Relaxed structures: Ga4PbSi

A uniaxial stress strained Ga4PbSi along [0001]. Positive strain is tensile. Indices refer to the conventional cell of the ordered crystal (R3m). The atoms and the rest of the lattice relaxed, so that the only stress is the imposed one.

Ga4PbSi (R3m), -2% uniaxial strain along [0001], relaxed in PBEsol (VASP):
{"group": "R3m", "cell": {"a": 3.927, "c": 27.881}, "sites": [["Ga", "3a", 0, 0, 0.18], ["Ga", "3a", 0, 0, 0.3707], ["Ga", "3a", 0, 0, 0.6534], ["Ga", "3a", 0, 0, 0.7959], ["Pb", "3a", 0, 0, 0.9151], ["Si", "3a", 0, 0, 0.0848]]}

Ga4PbSi (R3m), -1% uniaxial strain along [0001], relaxed in PBEsol (VASP):
{"group": "R3m", "cell": {"a": 3.911, "c": 28.165}, "sites": [["Ga", "3a", 0, 0, 0.1797], ["Ga", "3a", 0, 0, 0.371], ["Ga", "3a", 0, 0, 0.6535], ["Ga", "3a", 0, 0, 0.7958], ["Pb", "3a", 0, 0, 0.9151], ["Si", "3a", 0, 0, 0.085]]}

Ga4PbSi (R3m), +1% uniaxial strain along [0001], relaxed in PBEsol (VASP):
{"group": "R3m", "cell": {"a": 3.882, "c": 28.734}, "sites": [["Ga", "3a", 0, 0, 0.1789], ["Ga", "3a", 0, 0, 0.3717], ["Ga", "3a", 0, 0, 0.6538], ["Ga", "3a", 0, 0, 0.7955], ["Pb", "3a", 0, 0, 0.9149], ["Si", "3a", 0, 0, 0.0853]]}

Ga4PbSi (R3m), +2% uniaxial strain along [0001], relaxed in PBEsol (VASP):
{"group": "R3m", "cell": {"a": 3.868, "c": 29.019}, "sites": [["Ga", "3a", 0, 0, 0.1785], ["Ga", "3a", 0, 0, 0.372], ["Ga", "3a", 0, 0, 0.6539], ["Ga", "3a", 0, 0, 0.7953], ["Pb", "3a", 0, 0, 0.9148], ["Si", "3a", 0, 0, 0.0855]]}

Ga4PbSi (R3m), +2% uniaxial strain along [0001], other dimensions held, relaxed in PBEsol (VASP):
{"group": "R3m", "cell": {"a": 3.896, "c": 29.019}, "sites": [["Ga", "3a", 0, 0, 0.2048], ["Ga", "3a", 0, 0, 0.3461], ["Ga", "3a", 0, 0, 0.6279], ["Ga", "3a", 0, 0, 0.8215], ["Pb", "3a", 0, 0, 0.0855], ["Si", "3a", 0, 0, 0.9143]]}
